Relaxed structures: ZrTiSi4

Films of ZrTiSi4 with (110) faces were cut to different thicknesses. Each has the bulk's composition, and bare surfaces. Indices refer to the conventional cell of the ordered crystal (C2/m). The in-plane lattice was held at the bulk's, and all atoms relaxed.

ZrTiSi4 (C2/m), relaxed in PBEsol (VASP):
{"group": "C2/m", "cell": {"a": 15.736, "b": 3.607, "c": 7.217, "beta": 117.26}, "sites": [["Si", "4i", 0.0568, 0.5, 0.9228], ["Si", "4i", 0.0585, 0.5, 0.4416], ["Si", "4i", 0.2471, 0.5, 0.8756], ["Si", "4i", 0.2476, 0, 0.6274], ["Ti", "4i", 0.1046, 0, 0.7301], ["Zr", "4i", 0.1031, 0, 0.2272]]}

The (110) surface of ZrTiSi4 (C2/m), 3.5 Å film, relaxed in PBEsol (VASP):
12
Lattice="7.2165 0.0001 0 -3.6042 7.2229 0 0 0 15.7701" pbc="T T F"
Zr 2.706 5.849 6.577
Ti -0.896 5.845 6.885
Si 4.608 3.864 7.003
Si 0.822 3.939 7.196
Si 6.353 1.196 7.505
Si 2.672 1.086 7.602
Si 0.941 7.036 8.168
Si -2.741 6.926 8.265
Si 2.79 4.183 8.575
Si -0.996 4.258 8.767
Ti 4.508 2.277 8.885
Zr 0.906 2.273 9.193

The (110) surface of ZrTiSi4 (C2/m), 7.0 Å film, relaxed in PBEsol (VASP):
24
Lattice="7.2165 0.0001 0 -3.6042 7.2229 0 0 0 19.2599" pbc="T T F"
Zr 2.709 5.806 6.592
Ti -0.901 5.795 6.779
Si 0.847 3.902 7.087
Si 4.57 3.857 7.118
Si 2.744 1.233 7.512
Si 6.268 1.248 7.476
Si -2.666 6.999 8.022
Si 0.867 6.961 8.079
Si 2.727 4.226 8.705
Si -0.909 4.286 8.771
Zr 0.895 2.253 9.289
Ti 4.519 2.27 9.285
Ti -0.907 6.751 9.975
Zr 2.717 6.768 9.971
Si 4.521 4.735 10.489
Si 0.886 4.795 10.555
Si -0.938 2.022 11.238
Si 2.745 2.06 11.18
Si 4.472 0.566 11.748
Si 0.949 0.551 11.784
Si -0.958 5.164 12.142
Si 2.765 5.119 12.173
Ti 4.513 3.226 12.481
Zr 0.903 3.215 12.668

The (110) surface of ZrTiSi4 (C2/m), 10.5 Å film, relaxed in PBEsol (VASP):
36
Lattice="7.2165 0.0001 0 -3.6042 7.2229 0 0 0 22.7498" pbc="T T F"
Zr 2.717 5.8 6.6
Ti -0.909 5.788 6.784
Si 0.847 3.917 7.079
Si 4.568 3.856 7.102
Si 2.745 1.258 7.49
Si 6.27 1.266 7.464
Si -2.666 7.026 8.004
Si 0.868 6.99 8.054
Si 2.742 4.238 8.715
Si -0.926 4.289 8.777
Zr 0.902 2.277 9.278
Ti 4.511 2.279 9.267
Ti -0.905 6.72 9.98
Zr 2.718 6.748 9.977
Si 4.526 4.713 10.535
Si 0.882 4.782 10.523
Si -0.968 2.119 11.174
Si 2.767 2.148 11.17
Si 4.449 0.549 11.58
Si 0.968 0.579 11.575
Si 2.731 5.138 12.227
Si -0.913 5.207 12.215
Zr 0.894 3.172 12.773
Ti 4.517 3.201 12.769
Ti 2.706 0.419 13.483
Zr 6.315 0.42 13.472
Si -2.679 5.631 13.973
Si 0.87 5.682 14.035
Si -0.938 2.894 14.746
Si 2.744 2.931 14.696
Si 0.947 1.432 15.286
Si 4.471 1.439 15.26
Si -0.956 6.065 15.648
Si 2.765 6.004 15.67
Ti 4.521 4.132 15.966
Zr 0.895 4.12 16.15
